Relaxed structures: MgZn2O3

The Mg and Zn atoms of MgZn2O3 were arranged in different patterns on the sites that they share. All patterns used one cell of 12 atoms with 6 of these sites, and the atoms and the lattice relaxed.

MgZn2O3 (Cc), relaxed in PBEsol (VASP):
{"group": "Cc", "cell": {"a": 5.584, "b": 9.659, "c": 5.598, "beta": 109.67}, "sites": [["Mg", "4a", 0.4138, 0.4153, 0.4993], ["O", "4a", 0.2886, 0.0839, 0.1263], ["O", "4a", 0.291, 0.2496, 0.6264], ["O", "4a", 0.2923, 0.4185, 0.1269], ["Zn", "4a", 0.4145, 0.2507, 0.0019], ["Zn", "4a", 0.4172, 0.0824, 0.5019]]}

MgZn2O3 (Cm), relaxed in PBEsol (VASP):
{"group": "Cm", "cell": {"a": 5.59, "b": 9.68, "c": 5.575, "beta": 109.53}, "sites": [["Mg", "4b", 0.1672, 0.1667, 0.9969], ["O", "2a", 0.2919, 0, 0.8759], ["O", "2a", 0.2933, 0.5, 0.3734], ["O", "4b", 0.2922, 0.1668, 0.372], ["O", "4b", 0.2944, 0.3325, 0.8756], ["Zn", "2a", 0.1666, 0.5, 0.9946], ["Zn", "2a", 0.1705, 0, 0.5008], ["Zn", "4b", 0.1677, 0.3335, 0.5005]]}
